Relaxed structures: Ge2As2Te5

In Ge2As2Te5, one Te atom in 20 (next to 6 Ge) was replaced by Br or Bi. All runs used one cell of 36 atoms, in which the atoms and the lattice relaxed.

Br substituting for Te (next to 6 Ge) in Ge2As2Te5 (P-3m1), 1 in 20, relaxed in rev-vdW-DF2 (VASP):
{"group": "P-3m1", "cell": {"a": 8.32, "c": 16.542}, "sites": [["As", "2c", 0, 0, 0.1817], ["As", "6i", 0.0043, 0.5022, 0.1742], ["Br", "1b", 0, 0, 0.5], ["Ge", "2d", "1/3", "2/3", 0.3953], ["Ge", "6i", 0.1701, 0.3402, 0.6103], ["Te", "2d", "1/3", "2/3", 0.0793], ["Te", "2d", "1/3", "2/3", 0.7083], ["Te", "3f", 0, 0.5, 0.5], ["Te", "6i", 0.1662, 0.3324, 0.9162], ["Te", "6i", 0.167, 0.334, 0.289]]}

Bi substituting for Te (next to 6 Ge) in Ge2As2Te5 (P-3m1), 1 in 20, relaxed in rev-vdW-DF2 (VASP) (doubtful):
{"group": "P-3m1", "cell": {"a": 8.272, "c": 16.624}, "sites": [["As", "2c", 0, 0, 0.1722], ["As", "6i", 0.0007, 0.5004, 0.8219], ["Bi", "1b", 0, 0, 0.5], ["Ge", "2d", "1/3", "2/3", 0.3907], ["Ge", "6i", 0.1655, 0.3311, 0.6056], ["Te", "2d", "1/3", "2/3", 0.0831], ["Te", "2d", "1/3", "2/3", 0.7117], ["Te", "3f", 0, 0.5, 0.5], ["Te", "6i", 0.1666, 0.3332, 0.2881], ["Te", "6i", 0.1675, 0.335, 0.9192]]}
